Computed properties of Ti2CdPb (I4/mmm)

Ti2CdPb was modelled from Ti2CdPb (Pmmm; itself made from TiAl by substitution) by rearranging the Cd and Pb atoms into a pattern of space group I4/mmm.

Method
Structure relaxed by PBE in our DFT code. Also run on that structure: SCAN (VASP). Relaxed separately: the machine-learned potential PET-OMAD-S.

Computing times, on virtual CPUs of a shared Intel Xeon (Granite Rapids) server
Method | k-points | One run
PBE (our DFT code) | 5×5×5 | 2.1 min on 1 CPU
SCAN (VASP) | 5×5×5 | not given
PET-OMAD-S | n/a | under 1 s on 1 CPU
One run is the wall time to compute the 16-atom cell from scratch, at fixed geometry with those k-points, plus any analysis of its bands, orbitals and charges, which differs between methods.

The density of states is a broadened average over interpolated bands, and can be 20% or more from the value at the Fermi level itself. The k-mesh alone can make changes of about 3% in the density of states, so its trend here is hardly resolved.

Structure
data_Ti2CdPb
_symmetry_space_group_name_H-M 'I4/mmm'
_symmetry_Int_Tables_number 139
_cell_length_a 8.633
_cell_length_b 8.633
_cell_length_c 8.509
_cell_angle_alpha 90
_cell_angle_beta 90
_cell_angle_gamma 90
loop_
_atom_site_label
_atom_site_fract_x
_atom_site_fract_y
_atom_site_fract_z
Ti1 0.25 0.25 0.25
Ti2 0 0 0.2641
Ti3 0 0.5 0.25
Cd1 0 0.2343 0
Pb1 0.2329 0.5 0

Stability
At 0 K, PET-OMAD-S finds no imaginary vibration at the zone centre. In PBE another ordering, of space group P4/mmm, lies 10 meV/atom lower.

Properties
Property | Method and value
Formation energy (eV/atom) | PBE gives 0.038, PET-OMAD-S gives −0.017
Volume per atom (Å³) | PBE gives 19.81, PET-OMAD-S gives 18.90
Bulk modulus (GPa) | PET-OMAD-S gives 96
Density of states within 0.4 eV of E_F (states/eV per atom) | PBE gives 0.93, SCAN gives 0.78

It has no band gap in PBE, and the states at the Fermi level are mainly Ti d.